Crystal record: CuIn2SnBi (P3m1)

This crystal was modelled from AuIn2SnBi (P3m1; itself made from Au3In2 by substitution) by replacing Au by Cu.

r2SCAN: meta-GGA DFT (our DFT code), gave the structure
HSE06: hybrid DFT (our DFT code), relaxed for itself
PBEsol: plane-wave DFT (our DFT code), relaxed for itself
MACE-MPA-0: machine-learned potential, relaxed for itself

Computing times, on virtual CPUs of a shared AMD EPYC server
Method | k-points | One run
r2SCAN (our DFT code) | 10×10×5 | 61 s on 1 CPU
PBEsol (our DFT code) | 10×10×5 | 37 s on 1 CPU
MS2 (GPAW) | 10×10×5 | not given
OFR2 (VASP) | 10×10×5 | not given
HSE06 (our DFT code) | 8×8×4 | 51 s on 4 CPUs
HISS (our DFT code) | 8×8×4 | 60 s on 4 CPUs
MACE-MPA-0 | n/a | under 1 s on 1 CPU
One run is the wall time to compute the 5-atom cell from scratch, at fixed geometry with those k-points, plus any analysis of its bands, orbitals and charges, which differs between methods.

HSE06 tends to make a metal's bands too wide and its moments too large, so a GGA is often nearer to measurement. The density of states is a broadened average over interpolated bands, and can be 20% or more from the value at the Fermi level itself.

Formation energy (eV/atom): r2SCAN gives 0.091, HSE06 gives 0.086, PBEsol gives 0.077, MACE-MPA-0 gives 0.077
Volume per atom (Å³): r2SCAN gives 25.68, HSE06 gives 25.84, PBEsol gives 25.03, MACE-MPA-0 gives 26.61
Bulk modulus (GPa): PBEsol gives 55, MACE-MPA-0 gives 42
Density of states at E_F (states/eV per atom): r2SCAN gives 0.51, HSE06 gives 0.44, PBEsol gives 0.52
Highest phonon at Γ (cm⁻¹): r2SCAN gives 161, HSE06 gives 154, PBEsol gives 168, MACE-MPA-0 gives 130

It has no band gap in r2SCAN, and the states at the Fermi level are mainly In p, Bi p and Sn p. It has none in HSE06 or HISS either.

At 0 K, r2SCAN finds no imaginary vibration at the zone centre. In r2SCAN it is unstable against its elements.

{"space_group": "P3m1 (No. 156)", "abc_angstrom": [4.36, 4.36, 7.8], "angles": [90, 90, 120], "sites": [["In", "1b", 0.3333, 0.6667, 0.4206], ["In", "1a", 0, 0, 0.654], ["Sn", "1a", 0, 0, 0.2182], ["Cu", "1b", 0.3333, 0.6667, 0.7676], ["Bi", "1c", 0.6667, 0.3333, 0.9395]]}